Relaxed structures: BaO

The amount of Lu in BaO was varied, by putting it in place of one Ba atom in cells of 48, 32 and 16 atoms. In each cell the atoms and the lattice relaxed.

Lu substituting for Ba in BaO (P63/mmc), 4.17% Lu, spin-polarized, relaxed in r2SCAN:
{"group": "R32", "cell": {"a": 13.057, "c": 19.7}, "sites": [["Ba", "6c", 0, 0, 0.332], ["Ba", "9d", 0, 0.5006, 0], ["Ba", "9e", 0, 0.1678, 0.5], ["Ba", "9e", 0, 0.6686, 0.5], ["Ba", "18f", 0.0002, 0.1648, 0.1634], ["Ba", "18f", 0.0041, 0.4997, 0.6654], ["Lu", "3a", 0, 0, 0], ["O", "18f", 0.0009, 0.3323, 0.5836], ["O", "18f", 0.001, 0.8594, 0.0733], ["O", "18f", 0.0012, 0.8316, 0.7533], ["O", "18f", 0.0031, 0.8312, 0.5837]]}

Lu substituting for Ba in BaO (P63/mmc), 4.17% Lu, spin-polarized, relaxed in PBEsol:
{"group": "R32", "cell": {"a": 12.916, "c": 19.474}, "sites": [["Ba", "6c", 0, 0, 0.3322], ["Ba", "9d", 0, 0.5007, 0], ["Ba", "9e", 0, 0.1678, 0.5], ["Ba", "9e", 0, 0.6684, 0.5], ["Ba", "18f", 0.0003, 0.1649, 0.1636], ["Ba", "18f", 0.0039, 0.4996, 0.6654], ["Lu", "3a", 0, 0, 0], ["O", "18f", 0.0009, 0.3321, 0.5836], ["O", "18f", 0.001, 0.8587, 0.0736], ["O", "18f", 0.0011, 0.8318, 0.7532], ["O", "18f", 0.003, 0.8311, 0.5836]]}

Lu substituting for Ba in BaO (P63/mmc), 6.25% Lu, spin-polarized, relaxed in r2SCAN:
{"group": "Fmm2", "cell": {"a": 13.077, "b": 15.045, "c": 13.041}, "sites": [["Ba", "4a", 0, 0, 0.4183], ["Ba", "8b", 0.25, 0.25, 0.0847], ["Ba", "8c", 0, 0.1223, 0.1658], ["Ba", "8c", 0, 0.1242, 0.6703], ["Ba", "8c", 0, 0.2482, 0.9143], ["Ba", "8d", 0.2438, 0, 0.0792], ["Ba", "16e", 0.2457, 0.1233, 0.8338], ["Lu", "4a", 0, 0, 0.9174], ["O", "8d", 0.1096, 0, 0.7789], ["O", "8d", 0.1285, 0, 0.2508], ["O", "16e", 0.1107, 0.1061, 0.9886], ["O", "16e", 0.1248, 0.2491, 0.245], ["O", "16e", 0.1286, 0.1261, 0.5017]]}

Lu substituting for Ba in BaO (P63/mmc), 6.25% Lu, spin-polarized, relaxed in PBEsol:
{"group": "Fmm2", "cell": {"a": 12.93, "b": 14.884, "c": 12.897}, "sites": [["Ba", "4a", 0, 0, 0.4183], ["Ba", "8b", 0.25, 0.25, 0.0845], ["Ba", "8c", 0, 0.1223, 0.166], ["Ba", "8c", 0, 0.1242, 0.67], ["Ba", "8c", 0, 0.2484, 0.9142], ["Ba", "8d", 0.2441, 0, 0.0795], ["Ba", "16e", 0.2457, 0.1234, 0.8338], ["Lu", "4a", 0, 0, 0.9175], ["O", "8d", 0.1101, 0, 0.7782], ["O", "8d", 0.1284, 0, 0.2511], ["O", "16e", 0.1112, 0.1066, 0.9891], ["O", "16e", 0.1248, 0.2491, 0.2449], ["O", "16e", 0.1284, 0.1261, 0.5015]]}

Lu substituting for Ba in BaO (P63/mmc), 12.5% Lu, spin-polarized, relaxed in r2SCAN:
16
Lattice="0 0.1352 6.4535 3.6295 6.8661 0.1355 -3.6295 6.8661 0.1355" pbc="T T T"
O -0.003 6.877 0.221
O -1.571 3.173 0.272
O 1.566 3.173 0.272
Ba -1.861 5.882 1.752
Ba 1.856 5.882 1.752
Ba -0.003 9.132 1.848
Lu -0.003 2.771 1.885
O -0.003 0.824 2.636
O -1.608 3.55 3.254
O 1.602 3.55 3.254
O -0.003 7.01 3.441
Ba -1.901 8.043 5.016
Ba 1.895 8.043 5.016
Ba -0.003 4.706 5.062
Ba -0.003 11.13 5.154
O -0.003 13.278 6.322

Lu substituting for Ba in BaO (P63/mmc), 12.5% Lu, spin-polarized, relaxed in PBEsol:
16
Lattice="0 0.1284 6.3836 3.592 6.789 0.1285 -3.592 6.789 0.1285" pbc="T T T"
O -0.003 6.815 0.213
O -1.572 3.143 0.254
O 1.566 3.143 0.254
Ba -1.842 5.807 1.728
Ba 1.836 5.807 1.728
Ba -0.003 9.025 1.83
Lu -0.003 2.733 1.86
O -0.003 0.794 2.62
O -1.598 3.503 3.219
O 1.592 3.503 3.219
O -0.003 6.924 3.398
Ba -0.003 4.653 5
Ba -1.879 7.953 4.955
Ba 1.874 7.953 4.955
Ba -0.003 11.002 5.102
O -0.003 13.141 6.234
